TiFe2C (Fm-3m)

The starting structure is that of TiFe2Sn (Fm-3m), with Sn replaced by C.

Method
PBEsol: plane-wave DFT (VASP), gave the structure
MACE-MPA-0: machine-learned potential, relaxed for itself
r2SCAN: meta-GGA DFT (VASP), at the PBEsol geometry

Computing times, on virtual CPUs of a shared server
Method | k-points | One run
PBEsol (VASP) | 13×13×13 | 32 s on 1 CPU
r2SCAN (VASP) | 13×13×13 | 1.8 min on 1 CPU
MACE-MPA-0 | n/a | under 1 s on 1 CPU
One run is the wall time to compute the 4-atom cell from scratch, at fixed geometry with those k-points, plus any analysis of its bands, orbitals and charges, which differs between methods.

A machine-learned potential finds that this structure, once disturbed, distorts and gains at least 609 meV per atom. The density of states is a broadened average over interpolated bands, and can be 20% or more from the value at the Fermi level itself. The orbitals' densities at the program's own Fermi level add up to more than the PBEsol density of states. Two such values in three are over 10% too low, and some by half. The properties listed below are for a state with no moment on Fe. The formation energy's elemental references include diamond-cubic C.

Structure
The crystal is cubic, Fm-3m (No. 225), with a = 5.324 Å. Its sites are C 4b (0, 0, 1/2); Ti 4a (0, 0, 0); Fe 8c (1/4, 1/4, 1/4).

Properties
Property | Method and value
Band gap (eV) | PBEsol gives 0.00, r2SCAN gives 0.12
Formation energy (eV/atom) | PBEsol gives 0.351, MACE-MPA-0 gives 0.407
Volume per atom (Å³) | PBEsol gives 9.43, MACE-MPA-0 gives 9.43
Bulk modulus (GPa) | MACE-MPA-0 gives 429
Density of states at E_F (states/eV per atom) | PBEsol gives 0.08

It has no band gap in PBEsol, and the states at the Fermi level are mainly Fe d.

Stability
At 0 K, MACE-MPA-0 finds it unstable, with imaginary vibration at the zone centre (down to 44i cm⁻¹). In PBEsol it is unstable against its elements.